Relaxed structures: PbSn2O3

Sheets with different numbers of layers were taken from layered PbSn2O3, stacked as in the bulk. Each sheet stands free in vacuum, and its atoms and in-plane lattice relaxed.

PbSn2O3 (P21/m), relaxed in rev-vdW-DF2 (VASP):
{"group": "P2_1/m", "cell": {"a": 6.238, "b": 3.995, "c": 9.097, "beta": 94.63}, "sites": [["O", "2e", 0.0984, 0.75, 0.4085], ["O", "2e", 0.2755, 0.25, 0.2407], ["O", "2e", 0.4049, 0.75, 0.0709], ["Pb", "2e", 0.0835, 0.75, 0.6682], ["Sn", "2e", 0.2648, 0.25, 0.0033], ["Sn", "2e", 0.4065, 0.75, 0.3199]]}

A sheet of PbSn2O3 (P21/m), 1 layer, relaxed in rev-vdW-DF2 (VASP):
12
Lattice="4.0567 0 0 0 11.034 0 0 0 15.4986" pbc="T T F"
Pb 3.043 2.739 6.504
Sn 3.043 6.5 6.584
Sn 3.043 10.095 6.584
O 1.014 6.552 7.622
O 1.014 10.091 7.621
O 1.014 2.683 7.689
O 3.043 4.687 7.81
O 3.043 0.817 7.876
O 3.043 8.313 7.878
Sn 1.014 0.869 8.914
Sn 1.014 8.309 8.915
Pb 1.014 4.631 8.995

A sheet of PbSn2O3 (P21/m), 2 layers, relaxed in rev-vdW-DF2 (VASP):
24
Lattice="4.0065 0 0 0 11.2809 0 0 0 20.3588" pbc="T T F"
Pb 3.005 2.804 6.445
Sn 3.005 6.661 6.529
Sn 3.005 10.328 6.497
O 1.002 10.327 7.548
O 1.002 6.746 7.607
O 1.002 2.706 7.659
O 3.005 4.793 7.658
O 3.005 0.821 7.787
O 3.005 8.535 7.793
Sn 1.002 0.888 8.815
Sn 1.002 8.519 8.821
Pb 1.002 4.734 8.936
Pb 3.005 10.335 11.423
Sn 3.005 2.901 11.544
Sn 3.005 6.551 11.538
O 1.002 2.967 12.572
O 1.002 6.535 12.566
O 3.005 1.083 12.7
O 1.002 10.277 12.701
O 3.005 4.742 12.811
O 3.005 8.323 12.752
Sn 1.002 8.409 13.829
Pb 1.002 0.984 13.914
Sn 1.002 4.741 13.862
